Hexagonal YNi3Rh2 from first principles

This crystal was derived from YNi5 (P6/mmm) by replacing 40% of the Ni by Rh in an ordered pattern.

VASP relaxed the cell in PBEsol, with PBE PAW potentials (Ni, Y_sv, Rh_pv), a 450 eV cutoff, Gaussian smearing of 0.1 eV. A copy was also relaxed with the machine-learned potential SevenNet-l3i5 and rSCAN (VASP).

Computing times, on virtual CPUs of a shared server
Method | k-points | One run
PBEsol (VASP) | 8×8×9 | 4 min on 1 CPU
rSCAN (VASP) | 8×8×9 | 3.5 min on 6 CPUs
SevenNet-l3i5 | n/a | under 1 s on 1 CPU
One run is the wall time to compute the 6-atom cell from scratch, at fixed geometry with those k-points, plus any analysis of its bands, orbitals and charges, which differs between methods.

The density of states is a broadened average over interpolated bands, and can be 20% or more from the value at the Fermi level itself. The spins were started parallel, and another order may lie lower.

Formation energy (eV/atom): PBEsol gives −0.273, SevenNet-l3i5 gives −0.291
Spin moment per atom (μB): PBEsol gives 0.13, rSCAN gives 0.42
Volume per atom (Å³): PBEsol gives 14.40, SevenNet-l3i5 gives 15.36
Bulk modulus (GPa): SevenNet-l3i5 gives 158
Density of states within 0.4 eV of E_F (states/eV per atom): PBEsol gives 1.37, rSCAN gives 1.13

It has no band gap in PBEsol, and the states at the Fermi level are mainly Ni d and Rh d.

At 0 K, SevenNet-l3i5 finds no imaginary vibration in a supercell of 48 atoms.

The crystal is hexagonal (P6/mmm). Its primitive cell in POSCAR format:
YNi3Rh2
1.0
4.9277 0 0
-2.4638 4.2675 0
0 0 4.1085
Ni Rh Y
3 2 1
Direct
0 0.5 0.5
0.5 0 0.5
0.5 0.5 0.5
0.3333 0.6667 0
0.6667 0.3333 0
0 0 0